Relaxed structures: Ag4Al7

Films of Ag4Al7 with (001) faces were cut to different thicknesses. Each has the bulk's composition, and bare surfaces. Indices refer to the conventional cell of the ordered crystal (C2/m). On the cubic axes of the simpler crystal in which Al and Ag aren't told apart, (001) is of the type {533}. The in-plane lattice was held at the bulk's, and all atoms relaxed.

Ag4Al7 (C2/m), relaxed in PBEsol:
{"group": "C2/m", "cell": {"a": 18.674, "b": 2.911, "c": 6.741, "beta": 103.31}, "sites": [["Ag", "4i", 0.1329, 0.5, 0.096], ["Ag", "4i", 0.2245, 0.5, 0.8065], ["Al", "2a", 0, 0, 0], ["Al", "4i", 0.046, 0.5, 0.3689], ["Al", "4i", 0.0933, 0, 0.7346], ["Al", "4i", 0.1825, 0, 0.4519]]}

The (001) surface of Ag4Al7 (C2/m), 6.6 Å film, relaxed in r2SCAN:
11
Lattice="2.8932 0 0 -1.4466 9.3909 0 0 0 18.9285" pbc="T T F"
Al 1.447 5.392 6.616
Al 0 7.689 7.041
Al 0 0.641 7.546
Ag 1.447 2.972 7.819
Ag 0 5.361 8.997
Al 1.447 7.83 9.464
Ag 1.447 0.908 9.931
Ag 0 3.297 11.109
Al 1.447 5.628 11.383
Al 0 7.971 11.888
Al 0 0.877 12.312

The (001) surface of Ag4Al7 (C2/m), 6.6 Å film, relaxed in PBEsol:
11
Lattice="2.9106 0 0 -1.4553 9.3371 0 0 0 18.9285" pbc="T T F"
Al 1.455 5.359 6.635
Al 0 7.705 7.017
Al 0 0.733 7.567
Ag 1.455 3.02 8.022
Ag 0 5.433 8.991
Al 1.455 7.785 9.464
Ag 1.455 0.8 9.938
Ag 0 3.213 10.906
Al 1.455 5.5 11.362
Al 0 7.865 11.912
Al 0 0.874 12.294

The (001) surface of Ag4Al7 (C2/m), 13.1 Å film, relaxed in r2SCAN:
22
Lattice="2.8932 0 0 -1.4466 9.3909 0 0 0 25.4886" pbc="T T F"
Al 1.447 5.365 6.401
Al 0 7.687 7.022
Al 0 0.688 7.635
Ag 1.447 3.017 7.933
Ag 0 5.533 8.846
Al 1.447 7.911 9.448
Ag 1.447 0.839 10.079
Ag 0 3.34 10.666
Al 1.447 5.718 11.232
Al 0 8.129 11.874
Al 0 1.159 12.444
Al 1.447 3.549 13.045
Al 0 5.97 13.615
Al 1.447 8.381 14.256
Ag 1.447 1.368 14.823
Ag 0 3.869 15.41
Al 1.447 6.188 16.041
Ag 0 8.566 16.643
Ag 0 1.691 17.556
Al 1.447 4.02 17.854
Al 0 6.412 18.467
Al 1.447 8.734 19.087

The (001) surface of Ag4Al7 (C2/m), 13.1 Å film, relaxed in PBEsol:
22
Lattice="2.9106 0 0 -1.4553 9.3371 0 0 0 25.4886" pbc="T T F"
Al 1.455 5.306 6.461
Al 0 7.656 7.067
Al 0 0.746 7.731
Ag 1.455 3.028 8.02
Ag 0 5.512 8.876
Al 1.455 7.861 9.492
Ag 1.455 0.821 10.136
Ag 0 3.294 10.667
Al 1.455 5.645 11.213
Al 0 8.087 11.909
Al 0 1.16 12.467
Al 1.455 3.521 13.021
Al 0 5.931 13.579
Al 1.455 8.374 14.276
Ag 1.455 1.387 14.822
Ag 0 3.86 15.352
Al 1.455 6.157 15.997
Ag 0 8.506 16.613
Ag 0 1.653 17.468
Al 1.455 3.935 17.758
Al 0 6.362 18.422
Al 1.455 8.712 19.027

The (001) surface of Ag4Al7 (C2/m), 19.7 Å film, relaxed in r2SCAN:
33
Lattice="2.8932 0 0 -1.4466 9.3909 0 0 0 32.0487" pbc="T T F"
Al 1.447 5.396 6.391
Al 0 7.729 6.939
Al 0 0.691 7.573
Ag 1.447 3.037 7.897
Ag 0 5.562 8.81
Al 1.447 7.929 9.387
Ag 1.447 0.869 10.022
Ag 0 3.381 10.641
Al 1.447 5.764 11.19
Al 0 8.173 11.808
Al 0 1.203 12.38
Al 1.447 3.607 13.025
Al 0 6.032 13.575
Al 1.447 8.429 14.211
Ag 1.447 1.399 14.731
Ag 0 3.94 15.404
Al 1.447 6.269 16.024
Ag 0 8.598 16.645
Ag 0 1.748 17.318
Al 1.447 4.109 17.837
Al 0 6.506 18.473
Al 1.447 8.931 19.024
Al 1.447 1.944 19.669
Al 0 4.365 20.24
Al 1.447 6.774 20.859
Ag 0 9.157 21.408
Ag 0 2.278 22.027
Al 1.447 4.609 22.662
Ag 0 6.976 23.239
Ag 0 0.111 24.152
Al 1.447 2.456 24.476
Al 0 4.809 25.109
Al 1.447 7.142 25.658

The (001) surface of Ag4Al7 (C2/m), 19.7 Å film, relaxed in PBEsol:
33
Lattice="2.9106 0 0 -1.4553 9.3371 0 0 0 32.0487" pbc="T T F"
Al 1.455 5.372 6.468
Al 0 7.742 6.97
Al 0 0.781 7.655
Ag 1.455 3.077 8.011
Ag 0 5.575 8.856
Al 1.455 7.917 9.421
Ag 1.455 0.879 10.081
Ag 0 3.366 10.669
Al 1.455 5.721 11.197
Al 0 8.141 11.847
Al 0 1.212 12.412
Al 1.455 3.594 13.038
Al 0 6.009 13.587
Al 1.455 8.419 14.259
Ag 1.455 1.414 14.749
Ag 0 3.92 15.395
Al 1.455 6.233 16.024
Ag 0 8.546 16.654
Ag 0 1.715 17.3
Al 1.455 4.047 17.79
Al 0 6.457 18.461
Al 1.455 8.873 19.01
Al 1.455 1.917 19.636
Al 0 4.325 20.202
Al 1.455 6.745 20.852
Ag 0 9.1 21.379
Ag 0 2.25 21.968
Al 1.455 4.549 22.627
Ag 0 6.892 23.193
Ag 0 0.052 24.038
Al 1.455 2.348 24.394
Al 0 4.725 25.078
Al 1.455 7.094 25.581
